Relaxed structures: VMo

In VMo, every V atom was replaced by Cr or Ta. Each began in the structure of VMo, and the atoms and the lattice relaxed within its symmetry.

VMo (Fd-3m), relaxed in LDA (GPAW):
{"group": "Fd-3m", "origin": 2, "cell": {"a": 6.037}, "sites": [["Mo", "8b", 0.125, 0.125, 0.625], ["V", "8a", 0.125, 0.125, 0.125]]}

VMo (Fd-3m), relaxed in OFR2 (VASP):
{"group": "Fd-3m", "origin": 2, "cell": {"a": 6.106}, "sites": [["Mo", "8b", 0.125, 0.125, 0.625], ["V", "8a", 0.125, 0.125, 0.125]]}

CrMo (Fd-3m), relaxed in LDA (GPAW):
{"group": "Fd-3m", "origin": 2, "cell": {"a": 5.926}, "sites": [["Cr", "8a", 0.125, 0.125, 0.125], ["Mo", "8b", 0.125, 0.125, 0.625]]}

CrMo (Fd-3m), relaxed in OFR2 (VASP):
{"group": "Fd-3m", "origin": 2, "cell": {"a": 5.982}, "sites": [["Cr", "8a", 0.125, 0.125, 0.125], ["Mo", "8b", 0.125, 0.125, 0.625]]}

CrMo (Fd-3m), held on the lattice of VMo, spin-polarized, relaxed in r2SCAN (VASP):
{"group": "Fd-3m", "origin": 2, "cell": {"a": 6.136}, "sites": [["Cr", "8a", 0.125, 0.125, 0.125], ["Mo", "8b", 0.125, 0.125, 0.625]]}

CrMo (Fd-3m), held on the lattice of VMo, spin-polarized, relaxed in PBEsol (VASP):
{"group": "Fd-3m", "origin": 2, "cell": {"a": 6.089}, "sites": [["Cr", "8a", 0.125, 0.125, 0.125], ["Mo", "8b", 0.125, 0.125, 0.625]]}

CrMo (Fd-3m), held on the lattice of VMo, spin-polarized, relaxed in LDA (GPAW):
{"group": "Fd-3m", "origin": 2, "cell": {"a": 6.037}, "sites": [["Cr", "8a", 0.125, 0.125, 0.125], ["Mo", "8b", 0.125, 0.125, 0.625]]}

CrMo (Fd-3m), held on the lattice of VMo, spin-polarized, relaxed in OFR2 (VASP):
{"group": "Fd-3m", "origin": 2, "cell": {"a": 6.106}, "sites": [["Cr", "8a", 0.125, 0.125, 0.125], ["Mo", "8b", 0.125, 0.125, 0.625]]}
